Crystal record: Nb5Mo4Fe (P4/mmm)

The starting structure is a calculated one from the Alexandria database (agm003649024).

Structure relaxed by PBEsol in the program GPAW. Relaxed separately: the machine-learned potential SevenNet-l3i5 and r2SCAN (VASP).

Computing times, on virtual CPUs of a shared Intel Xeon server
Method | k-points | One run
PBEsol (GPAW) | 10×10×2 | 4.8 min on 8 CPUs
r2SCAN (VASP) | 10×10×2 | not given
MS-PBEl (VASP) | 10×10×2 | not given
SevenNet-l3i5 | n/a | under 1 s on 1 CPU
PBEsol+DMFT (w2dynamics) | 12×12×2 | not given
One run is the wall time to compute the 10-atom cell from scratch, at fixed geometry with those k-points, plus any analysis of its bands, orbitals and charges, which differs between methods. DMFT's k-points and times are for primitive cells, which can have fewer atoms, and one run covers its bands and all the iterations of its loop.

The density of states is a broadened average over interpolated bands, and can be 20% or more from the value at the Fermi level itself. The spins were started parallel, and another order may lie lower.

The crystal is tetragonal (P4/mmm). Its primitive cell in JSON:
{"lattice_angstrom": [[3.1734, 0.0, 0.0], [0.0, 3.1734, 0.0], [0.0, 0.0, 15.7438]], "species": ["Fe", "Nb", "Nb", "Nb", "Nb", "Nb", "Mo", "Mo", "Mo", "Mo"], "fractional": [[0.5, 0.5, 0.5], [0.0, 0.0, 0.0], [0.0, 0.0, 0.2042], [0.0, 0.0, 0.7958], [0.0, 0.0, 0.4056], [0.0, 0.0, 0.5944], [0.5, 0.5, 0.1015], [0.5, 0.5, 0.8985], [0.5, 0.5, 0.3057], [0.5, 0.5, 0.6943]]}

At 0 K, SevenNet-l3i5 finds it unstable, with imaginary vibration in a supercell of 40 atoms (down to 27i cm⁻¹).

Property | Method and value
Formation energy (eV/atom) | PBEsol gives −0.105, SevenNet-l3i5 gives −0.120, r2SCAN gives −0.086
Spin moment per atom (μB) | PBEsol gives 0.08, r2SCAN gives 0.11
Volume per atom (Å³) | PBEsol gives 15.85, SevenNet-l3i5 gives 16.59, r2SCAN gives 16.34
Bulk modulus (GPa) | SevenNet-l3i5 gives 204
Density of states at E_F (states/eV per atom) | PBEsol gives 0.69, r2SCAN gives 0.70

It has no band gap in PBEsol, and the states at the Fermi level are mainly Mo d and Nb d. Dynamical mean-field theory (PBEsol+DMFT in w2dynamics; U = 6.6 eV and J = 0.82 eV on Fe d; U = 3.2 eV and J = 0.53 eV on Mo d; U = 3 eV and J = 0.48 eV on Nb d) describes the paramagnet at 600 K. Such results depend on U and J. The paramagnet is a Fermi liquid. It has a mass enhancement of 1.3 and no large unscreened d moment.